Relaxed structures: AlScIn2N4

In AlScIn2N4, every Al atom was replaced by Ga or La. Each began in the structure of AlScIn2N4, and the atoms and the lattice relaxed within its symmetry.

AlScIn2N4 (Cmmm), relaxed in rMS-RPBEl (VASP):
{"group": "Cmmm", "cell": {"a": 6.391, "b": 9.022, "c": 3.21}, "sites": [["Al", "2c", 0, 0.5, 0.5], ["In", "4e", 0.25, 0.25, 0], ["N", "4g", 0.2414, 0.5, 0], ["N", "4j", 0, 0.2659, 0.5], ["Sc", "2d", 0, 0, 0.5]]}

AlScIn2N4 (Cmmm), relaxed in r2SCAN+D3(BJ)-ATM+SOC (our DFT code):
{"group": "Cmmm", "cell": {"a": 6.328, "b": 8.935, "c": 3.179}, "sites": [["Al", "2c", 0, 0.5, 0.5], ["In", "4e", 0.25, 0.25, 0], ["N", "4g", 0.2415, 0.5, 0], ["N", "4j", 0, 0.2651, 0.5], ["Sc", "2d", 0, 0, 0.5]]}

AlScIn2N4 (Cmmm), relaxed in revPBE0 (VASP):
{"group": "Cmmm", "cell": {"a": 6.354, "b": 8.96, "c": 3.192}, "sites": [["Al", "2c", 0, 0.5, 0.5], ["In", "4e", 0.25, 0.25, 0], ["N", "4g", 0.2421, 0.5, 0], ["N", "4j", 0, 0.265, 0.5], ["Sc", "2d", 0, 0, 0.5]]}

AlScIn2N4 (Cmmm), relaxed in WC (SIESTA):
{"group": "Cmmm", "cell": {"a": 6.361, "b": 9.0, "c": 3.198}, "sites": [["Al", "2c", 0, 0.5, 0.5], ["In", "4e", 0.25, 0.25, 0], ["N", "4g", 0.2432, 0.5, 0], ["N", "4j", 0, 0.2652, 0.5], ["Sc", "2d", 0, 0, 0.5]]}

GaScIn2N4 (Cmmm), unstable to distortion according to a learned potential, relaxed in r2SCAN (our DFT code):
{"group": "Cmmm", "cell": {"a": 6.4, "b": 8.966, "c": 3.226}, "sites": [["Ga", "2c", 0, 0.5, 0.5], ["In", "4e", 0.25, 0.25, 0], ["N", "4g", 0.2497, 0.5, 0], ["N", "4j", 0, 0.2618, 0.5], ["Sc", "2d", 0, 0, 0.5]]}

GaScIn2N4 (Cmmm), unstable to distortion according to a learned potential, relaxed in LDA (VASP):
{"group": "Cmmm", "cell": {"a": 6.333, "b": 8.881, "c": 3.194}, "sites": [["Ga", "2c", 0, 0.5, 0.5], ["In", "4e", 0.25, 0.25, 0], ["N", "4g", 0.2499, 0, 0], ["N", "4j", 0, 0.2621, 0.5], ["Sc", "2d", 0, 0, 0.5]]}

GaScIn2N4 (Cmmm), unstable to distortion according to a learned potential, relaxed in rMS-RPBEl (VASP):
{"group": "Cmmm", "cell": {"a": 6.445, "b": 9.042, "c": 3.253}, "sites": [["Ga", "2c", 0, 0.5, 0.5], ["In", "4e", 0.25, 0.25, 0], ["N", "4g", 0.2497, 0, 0], ["N", "4j", 0, 0.2626, 0.5], ["Sc", "2d", 0, 0, 0.5]]}

GaScIn2N4 (Cmmm), unstable to distortion according to a learned potential, relaxed in r2SCAN+D3(BJ)-ATM+SOC (our DFT code):
{"group": "Cmmm", "cell": {"a": 6.383, "b": 8.946, "c": 3.217}, "sites": [["Ga", "2c", 0, 0.5, 0.5], ["In", "4e", 0.25, 0.25, 0], ["N", "4g", 0.2494, 0.5, 0], ["N", "4j", 0, 0.2616, 0.5], ["Sc", "2d", 0, 0, 0.5]]}

GaScIn2N4 (Cmmm), unstable to distortion according to a learned potential, relaxed in revPBE0 (VASP):
{"group": "Cmmm", "cell": {"a": 6.416, "b": 8.974, "c": 3.232}, "sites": [["Ga", "2c", 0, 0.5, 0.5], ["In", "4e", 0.25, 0.25, 0], ["N", "4g", 0.2499, 0, 0], ["N", "4j", 0, 0.2621, 0.5], ["Sc", "2d", 0, 0, 0.5]]}

GaScIn2N4 (Cmmm), unstable to distortion according to a learned potential, relaxed in WC (SIESTA):
{"group": "Cmmm", "cell": {"a": 6.416, "b": 9.019, "c": 3.237}, "sites": [["Ga", "2c", 0, 0.5, 0.5], ["In", "4e", 0.25, 0.25, 0], ["N", "4g", 0.2487, 0, 0], ["N", "4j", 0, 0.2609, 0.5], ["Sc", "2d", 0, 0, 0.5]]}

LaScIn2N4 (Cmmm), relaxed in PBEsol (our DFT code):
{"group": "Cmmm", "cell": {"a": 6.796, "b": 9.503, "c": 3.36}, "sites": [["In", "4e", 0.25, 0.25, 0], ["La", "2c", 0, 0.5, 0.5], ["N", "4g", 0.2253, 0, 0], ["N", "4j", 0, 0.2378, 0.5], ["Sc", "2d", 0, 0, 0.5]]}

LaScIn2N4 (Cmmm), relaxed in LDA (VASP):
{"group": "Cmmm", "cell": {"a": 6.749, "b": 9.434, "c": 3.332}, "sites": [["In", "4e", 0.25, 0.25, 0], ["La", "2c", 0, 0.5, 0.5], ["N", "4g", 0.2248, 0, 0], ["N", "4j", 0, 0.2379, 0.5], ["Sc", "2d", 0, 0, 0.5]]}

LaScIn2N4 (Cmmm), relaxed in rMS-RPBEl (VASP):
{"group": "Cmmm", "cell": {"a": 6.865, "b": 9.606, "c": 3.403}, "sites": [["In", "4e", 0.25, 0.25, 0], ["La", "2c", 0, 0.5, 0.5], ["N", "4g", 0.227, 0, 0], ["N", "4j", 0, 0.2381, 0.5], ["Sc", "2d", 0, 0, 0.5]]}

LaScIn2N4 (Cmmm), relaxed in r2SCAN+D3(BJ)-ATM+SOC (our DFT code):
{"group": "Cmmm", "cell": {"a": 6.813, "b": 9.526, "c": 3.37}, "sites": [["In", "4e", 0.25, 0.25, 0], ["La", "2c", 0, 0.5, 0.5], ["N", "4g", 0.2255, 0, 0], ["N", "4j", 0, 0.2378, 0.5], ["Sc", "2d", 0, 0, 0.5]]}

LaScIn2N4 (Cmmm), relaxed in HSE06 (our DFT code):
{"group": "Cmmm", "cell": {"a": 6.804, "b": 9.511, "c": 3.372}, "sites": [["In", "4e", 0.25, 0.25, 0], ["La", "2c", 0, 0.5, 0.5], ["N", "4g", 0.2265, 0, 0], ["N", "4j", 0, 0.238, 0.5], ["Sc", "2d", 0, 0, 0.5]]}

LaScIn2N4 (Cmmm), relaxed in WC (SIESTA):
{"group": "Cmmm", "cell": {"a": 6.831, "b": 9.557, "c": 3.385}, "sites": [["In", "4e", 0.25, 0.25, 0], ["La", "2c", 0, 0.5, 0.5], ["N", "4g", 0.225, 0, 0], ["N", "4j", 0, 0.2371, 0.5], ["Sc", "2d", 0, 0, 0.5]]}
